Relaxed structures: HfTaSe4

In HfTaSe4, one Ta atom in 4 was replaced by Fe or Nb. All runs used one cell of 24 atoms, in which the atoms and the lattice relaxed.

HfTaSe4 (P-3m1), relaxed in r2SCAN+rVV10 (VASP):
{"group": "P-3m1", "cell": {"a": 3.627, "c": 12.482}, "sites": [["Hf", "1b", 0, 0, 0.5], ["Se", "2d", "1/3", "2/3", 0.1262], ["Se", "2d", "1/3", "2/3", 0.6289], ["Ta", "1a", 0, 0, 0]]}

Nb substituting for Ta in HfTaSe4 (P-3m1), 1 in 4, relaxed in rev-vdW-DF2 (VASP):
{"group": "P-3m1", "cell": {"a": 7.213, "c": 12.366}, "sites": [["Hf", "1b", 0, 0, 0.5], ["Hf", "3f", 0, 0.5, 0.5], ["Nb", "1a", 0, 0, 0], ["Se", "2d", "1/3", "2/3", 0.3675], ["Se", "2d", "1/3", "2/3", 0.8703], ["Se", "6i", 0.1666, 0.3333, 0.6325], ["Se", "6i", 0.1675, 0.3351, 0.1299], ["Ta", "3e", 0, 0.5, 0]]}

Nb substituting for Ta in HfTaSe4 (P-3m1), 1 in 4, relaxed in r2SCAN+rVV10 (VASP):
{"group": "P-3m1", "cell": {"a": 7.256, "c": 12.477}, "sites": [["Hf", "1b", 0, 0, 0.5], ["Hf", "3f", 0, 0.5, 0.5], ["Nb", "1a", 0, 0, 0], ["Se", "2d", "1/3", "2/3", 0.3711], ["Se", "2d", "1/3", "2/3", 0.8737], ["Se", "6i", 0.1666, 0.3333, 0.629], ["Se", "6i", 0.1678, 0.3356, 0.1265], ["Ta", "3e", 0, 0.5, 0]]}
